Relaxed structures: EuRh2

Biaxial strain was applied to EuRh2 in the (001) plane. Positive strain is tensile. The atoms and the rest of the lattice relaxed, so that the only stress is the imposed one.

EuRh2 (Fd-3m), spin-polarized, relaxed in PBEsol (our DFT code):
{"group": "Fd-3m", "origin": 2, "cell": {"a": 7.507}, "sites": [["Eu", "8b", 0.125, 0.125, 0.625], ["Rh", "16c", 0, 0, 0]]}

EuRh2 (Fd-3m), spin-polarized, relaxed in BEEF-vdW (VASP):
{"group": "Fd-3m", "origin": 2, "cell": {"a": 7.699}, "sites": [["Eu", "8b", 0.125, 0.125, 0.625], ["Rh", "16c", 0, 0, 0]]}

EuRh2 (Fd-3m), spin-polarized, relaxed in r2SCAN (VASP):
{"group": "Fd-3m", "origin": 2, "cell": {"a": 7.591}, "sites": [["Eu", "8b", 0.125, 0.125, 0.625], ["Rh", "16c", 0, 0, 0]]}

EuRh2 (Fd-3m), -1.2% biaxial strain in the (001) plane, spin-polarized, relaxed in PBEsol (our DFT code):
{"group": "I4_1/amd", "origin": 2, "cell": {"a": 5.244, "c": 7.613}, "sites": [["Eu", "4a", 0, 0.25, 0.875], ["Rh", "8d", 0, 0, 0.5]]}

EuRh2 (Fd-3m), -1.2% biaxial strain in the (001) plane, spin-polarized, relaxed in BEEF-vdW (VASP):
{"group": "I4_1/amd", "origin": 2, "cell": {"a": 5.379, "c": 7.803}, "sites": [["Eu", "4a", 0, 0.25, 0.875], ["Rh", "8d", 0, 0, 0.5]]}

EuRh2 (Fd-3m), -1.2% biaxial strain in the (001) plane, spin-polarized, relaxed in r2SCAN (VASP):
{"group": "I4_1/amd", "origin": 2, "cell": {"a": 5.303, "c": 7.699}, "sites": [["Eu", "4a", 0, 0.25, 0.875], ["Rh", "8d", 0, 0, 0.5]]}

EuRh2 (Fd-3m), -2.4% biaxial strain in the (001) plane, spin-polarized, relaxed in PBEsol (our DFT code):
{"group": "I4_1/amd", "origin": 2, "cell": {"a": 5.181, "c": 7.725}, "sites": [["Eu", "4a", 0, 0.25, 0.875], ["Rh", "8d", 0, 0, 0.5]]}

EuRh2 (Fd-3m), -2.4% biaxial strain in the (001) plane, spin-polarized, relaxed in BEEF-vdW (VASP):
{"group": "I4_1/amd", "origin": 2, "cell": {"a": 5.313, "c": 7.915}, "sites": [["Eu", "4a", 0, 0.25, 0.875], ["Rh", "8d", 0, 0, 0.5]]}

EuRh2 (Fd-3m), -2.4% biaxial strain in the (001) plane, spin-polarized, relaxed in r2SCAN (VASP):
{"group": "I4_1/amd", "origin": 2, "cell": {"a": 5.239, "c": 7.821}, "sites": [["Eu", "4a", 0, 0.25, 0.875], ["Rh", "8d", 0, 0, 0.5]]}

EuRh2 (Fd-3m), -3.6% biaxial strain in the (001) plane, spin-polarized, relaxed in PBEsol (our DFT code):
{"group": "I4_1/amd", "origin": 2, "cell": {"a": 5.117, "c": 7.842}, "sites": [["Eu", "4a", 0, 0.25, 0.875], ["Rh", "8d", 0, 0, 0.5]]}

EuRh2 (Fd-3m), -3.6% biaxial strain in the (001) plane, spin-polarized, relaxed in BEEF-vdW (VASP):
{"group": "I4_1/amd", "origin": 2, "cell": {"a": 5.248, "c": 8.034}, "sites": [["Eu", "4a", 0, 0.25, 0.875], ["Rh", "8d", 0, 0, 0.5]]}

EuRh2 (Fd-3m), -3.6% biaxial strain in the (001) plane, spin-polarized, relaxed in r2SCAN (VASP):
{"group": "I4_1/amd", "origin": 2, "cell": {"a": 5.174, "c": 7.947}, "sites": [["Eu", "4a", 0, 0.25, 0.875], ["Rh", "8d", 0, 0, 0.5]]}

EuRh2 (Fd-3m), -3.6% biaxial strain in the (001) plane, other dimensions held, spin-polarized, relaxed in PBEsol (our DFT code):
{"group": "I4_1/amd", "origin": 2, "cell": {"a": 5.117, "c": 7.507}, "sites": [["Eu", "4a", 0, 0.25, 0.875], ["Rh", "8d", 0, 0, 0.5]]}

EuRh2 (Fd-3m), -3.6% biaxial strain in the (001) plane, other dimensions held, spin-polarized, relaxed in BEEF-vdW (VASP):
{"group": "I4_1/amd", "origin": 2, "cell": {"a": 5.248, "c": 7.699}, "sites": [["Eu", "4a", 0, 0.25, 0.875], ["Rh", "8d", 0, 0, 0.5]]}

EuRh2 (Fd-3m), -3.6% biaxial strain in the (001) plane, other dimensions held, spin-polarized, relaxed in r2SCAN (VASP):
{"group": "I4_1/amd", "origin": 2, "cell": {"a": 5.174, "c": 7.591}, "sites": [["Eu", "4a", 0, 0.25, 0.875], ["Rh", "8d", 0, 0, 0.5]]}
